Relaxed structures: HfZr3Au6In6

One point defect at a time was put into HfZr3Au6In6: In vacancy (next to 6 Au, 1 Hf, 2 In and 3 Zr); Zr interstitial. The perfect cell has 32 atoms. Its lattice was held, and the atoms relaxed.

HfZr3Au6In6 (Fmm2), relaxed in PBE:
{"group": "Fmm2", "cell": {"a": 8.617, "b": 8.617, "c": 17.647}, "sites": [["Au", "8b", 0.25, 0.25, 0.2501], ["Au", "8c", 0, 0.2466, 0.8726], ["Au", "8d", 0.2466, 0, 0.1275], ["Hf", "4a", 0, 0, 0], ["In", "8b", 0.25, 0.25, 0.5], ["In", "8c", 0, 0.2494, 0.6279], ["In", "8d", 0.2494, 0, 0.372], ["Zr", "4a", 0, 0, 0.2504], ["Zr", "4a", 0, 0, 0.5], ["Zr", "4a", 0, 0, 0.7495]]}

A neutral In vacancy (next to 6 Au, 1 Hf, 2 In and 3 Zr) in HfZr3Au6In6 (Fmm2), 32-atom cell, relaxed in PBE:
31
Lattice="0 -8.6168 0 8.6168 0 0 0 4.3084 8.8234" pbc="T T T"
Zr 4.375 0 0.02
Hf 8.574 0 0.015
In 2.168 -6.601 0.211
In 2.168 -2.016 0.211
Au 0.033 -6.547 2.22
Au 4.324 -6.466 2.236
In 6.484 -4.308 2.215
Au 4.324 -2.151 2.236
Au 0.033 -2.07 2.22
In 2.16 -4.308 2.301
In 6.469 0 2.311
Zr 4.057 0 4.232
Zr 0.286 0 4.253
Au 2.175 -6.418 4.417
Zr 4.41 -4.308 4.419
Zr 8.548 -4.308 4.406
Au 2.175 -2.199 4.417
Au 6.494 -2.085 4.41
Au 6.494 2.085 4.41
In 0.014 -2.101 6.538
In 4.242 -2.141 6.545
Au 6.321 0 6.502
In 0.014 2.101 6.538
In 4.242 2.141 6.545
Au 2.037 -4.308 6.616
Au 6.442 -4.308 6.557
Au 2.147 0 6.769
In 6.471 -2.127 8.762
Zr 0.03 0 8.815
Hf 4.292 0 8.803
In 6.471 2.127 8.762

A neutral Zr interstitial in HfZr3Au6In6 (Fmm2), 32-atom cell, relaxed in PBE:
33
Lattice="0 -8.6168 0 8.6168 0 0 0 4.3084 8.8234" pbc="T T T"
In 6.462 -2.219 0.028
In 2.153 -2.219 0.184
In 2.153 -6.528 0.33
In 6.462 -6.528 0.342
Au 4.408 -2.29 1.973
Au 8.515 -2.149 1.973
In 2.135 -4.507 2.268
In 6.492 -4.382 2.348
In 6.431 -0.057 2.348
In 2.171 0.068 2.268
Au 8.582 -6.563 2.385
Au 4.342 -6.493 2.385
Au 2.153 -2.219 3.728
Au 6.462 -2.219 4.145
Au 2.153 2.089 4.343
Au 6.462 2.089 4.373
Zr 0.092 -4.218 4.514
Zr 4.213 -4.216 4.498
Zr 0.094 -0.223 4.498
Zr 4.214 -0.221 4.514
Zr 2.153 -2.219 6.358
In 4.46 2.116 6.488
In 8.464 2.062 6.488
In 4.931 -2.238 6.613
In 7.992 -2.201 6.613
Au 2.126 -4.891 6.677
Au 6.496 -4.555 6.67
Au 6.427 0.116 6.67
Au 2.18 0.452 6.677
Hf 0.048 -4.287 8.76
Zr 4.258 -4.286 8.77
Zr 0.048 -0.153 8.77
Hf 4.259 -0.152 8.76
